Relaxed structures: TiSn3S7Se

Sheets with different numbers of (001) layers were taken from layered TiSn3S7Se, stacked as in the bulk. Indices refer to the conventional cell of the ordered crystal (Cm). On the hexagonal axes of the simpler crystal in which S and Se aren't told apart, (001) is of the type {0001}. Each sheet stands free in vacuum, and its atoms and in-plane lattice relaxed.

TiSn3S7Se (Cm), relaxed in PBE+D3(BJ):
{"group": "Cm", "cell": {"a": 12.631, "b": 7.277, "c": 5.776, "beta": 90.26}, "sites": [["S", "2a", 0.1678, 0.5, 0.2561], ["S", "2a", 0.3342, 0.5, 0.7448], ["S", "2a", 0.335, 0, 0.7448], ["S", "4b", 0.0811, 0.242, 0.7499], ["S", "4b", 0.4229, 0.2668, 0.2456], ["Se", "2a", 0.1567, 0, 0.2745], ["Sn", "2a", 0.4987, 0, 0.0109], ["Sn", "4b", 0.2521, 0.2464, 0.0104], ["Ti", "2a", 0.4955, 0.5, 0.9571]]}

A sheet of TiSn3S7Se (Cm), 1 layer, relaxed in r2SCAN+D3(BJ):
12
Lattice="7.2705 0 0 -3.6353 6.3034 0 0 0 16.0599" pbc="T T F"
S 0 2.088 6.524
S 3.635 2.097 6.523
S -1.864 5.261 6.533
S 1.864 5.261 6.533
Ti 0 0.038 7.74
Sn 3.635 0.015 8.011
Sn 1.84 3.132 8.039
Sn 5.43 3.132 8.039
S 1.718 0.983 9.375
S 5.553 0.983 9.375
S 0 4.202 9.437
Se 3.635 4.327 9.56

A sheet of TiSn3S7Se (Cm), 1 layer, relaxed in PBE+D3(BJ):
12
Lattice="7.2728 0 0 -3.6364 6.3055 0 0 0 16.0599" pbc="T T F"
S 0 2.092 6.505
S 3.636 2.097 6.509
S -1.864 5.262 6.514
S 1.864 5.262 6.514
Ti 0 0.034 7.686
Sn 3.636 0.02 8.032
Sn 1.845 3.129 8.056
Sn 5.428 3.129 8.056
S 1.693 0.97 9.388
S 5.58 0.97 9.388
S 0 4.203 9.468
Se 3.636 4.361 9.574

A sheet of TiSn3S7Se (Cm), 2 layers, relaxed in r2SCAN+D3(BJ):
24
Lattice="7.2698 0 0 -3.6349 6.3046 0 0 0 21.8349" pbc="T T F"
S 0 2.09 6.429
S 3.635 2.096 6.428
S -1.867 5.269 6.441
S 1.867 5.269 6.441
Ti 0 0.044 7.662
Sn 3.635 0.014 7.917
Sn 1.838 3.135 7.938
Sn 5.432 3.135 7.938
S 1.72 0.988 9.284
S 5.55 0.988 9.284
S 0 4.204 9.343
Se 3.635 4.322 9.457
S 0 2.11 12.388
S 3.635 2.113 12.39
S -1.861 5.292 12.406
S 1.861 5.292 12.406
Ti 0 0.061 13.609
Sn 3.635 0.043 13.893
Sn 1.84 3.154 13.903
Sn 5.429 3.154 13.903
S 1.713 1.01 15.247
S 5.557 1.01 15.247
S 0 4.223 15.303
Se 3.635 4.35 15.424

A sheet of TiSn3S7Se (Cm), 2 layers, relaxed in PBE+D3(BJ):
24
Lattice="7.2737 0 0 -3.6369 6.31 0 0 0 21.8349" pbc="T T F"
S 0 2.095 6.486
S 3.637 2.093 6.491
S -1.873 5.274 6.502
S 1.873 5.274 6.502
Ti 0 0.046 7.686
Sn 3.637 0.018 8.013
Sn 1.843 3.131 8.032
Sn 5.431 3.131 8.032
S 1.697 0.975 9.373
S 5.577 0.975 9.373
S 0 4.207 9.447
Se 3.637 4.349 9.548
S 0 2.112 12.292
S 3.637 2.11 12.295
S -1.865 5.3 12.315
S 1.865 5.3 12.315
Ti 0 0.064 13.494
Sn 3.637 0.049 13.835
Sn 1.846 3.154 13.834
Sn 5.428 3.154 13.834
S 1.69 1.002 15.184
S 5.584 1.002 15.184
S 0 4.224 15.251
Se 3.637 4.383 15.36
